Relaxed structures: InTaO4

One point defect at a time was put into InTaO4: O vacancy (next to 1 Ta); Ta vacancy; Ta interstitial. The perfect cell has 24 atoms. Its lattice was held, and the atoms relaxed.

A neutral O vacancy (next to 1 Ta) in InTaO4 (P2/c), 24-atom cell, relaxed in PBE (VASP):
23
Lattice="-4.7671 0 -5.2215 5.0072 0 -5.2276 4.8872 -5.8812 -0.0031" pbc="T T T"
Ta 4.919 -5.039 -9.227
In 2.666 -1.928 -9.187
O 1.489 -3.649 -8.342
O 1.286 -0.571 -8.135
O 4.08 -5.214 -7.451
O 3.813 -2.2 -7.31
In 2.601 -3.958 -6.524
Ta 0.211 -1.011 -6.474
O 1.439 -2.252 -5.696
O 6.245 -2.173 -5.742
O 1.186 -5.255 -5.505
O 6.106 -5.267 -5.519
O -0.891 -0.606 -4.858
O 3.886 -0.628 -4.865
O 3.745 -3.673 -4.703
O -1.075 -3.613 -4.598
Ta 5.004 -4.863 -3.908
In 2.503 -2.033 -3.837
O 1.151 -0.616 -2.932
O 3.946 -5.23 -2.266
O 3.76 -2.146 -2.089
In 2.081 -4.024 -1.774
Ta 0.038 -0.964 -1.349

A neutral Ta interstitial in InTaO4 (P2/c), 24-atom cell, spin-polarized, relaxed in PBE (VASP):
25
Lattice="-4.7671 0 -5.2215 5.0072 0 -5.2276 4.8872 -5.8812 -0.0031" pbc="T T T"
Ta 5.04 -4.95 -9.219
In 2.631 -1.896 -9.166
O 1.201 -0.593 -8.205
O 3.934 -5.302 -7.471
O 3.785 -2.345 -7.434
In 2.337 -4.064 -6.653
Ta 5.239 -3.709 -6.744
Ta 0.116 -1.096 -6.614
O 1.375 -2.301 -5.884
O 6.275 -2.148 -5.671
O 6.055 -5.415 -5.638
O 1.142 -5.334 -5.613
O 3.843 -3.728 -5.028
O -0.947 -0.695 -4.992
O 3.863 -0.598 -5.042
O -1.157 -3.631 -4.658
In 2.549 -1.95 -4.074
Ta 4.998 -5.013 -4.024
O 1.305 -3.568 -3.375
O 6.143 -3.695 -3.255
O 1.185 -0.622 -3.026
O 3.844 -5.45 -2.508
O 3.73 -2.281 -2.297
Ta 0.048 -1.013 -1.412
In 2.858 -4.055 -1.348
